Relaxed structures: GeSnSi2O8

In GeSnSi2O8, every Ge atom was replaced by Ti or Hf. Each began in the structure of GeSnSi2O8, and the atoms and the lattice relaxed within its symmetry.

TiSnSi2O8 (P3), held on the lattice of GeSnSi2O8, relaxed in PBE (VASP):
{"group": "P3", "cell": {"a": 5.284, "c": 9.259}, "sites": [["O", "1a", 0, 0, 0.7255], ["O", "1c", "2/3", "1/3", 0.2688], ["O", "3d", 0.3332, 0.2111, 0.4975], ["O", "3d", 0.3508, 0.0106, 0.004], ["Si", "1a", 0, 0, 0.5522], ["Si", "1c", "2/3", "1/3", 0.4432], ["Sn", "1a", 0, 0, 0.931], ["Ti", "1c", "2/3", "1/3", 0.0746]]}
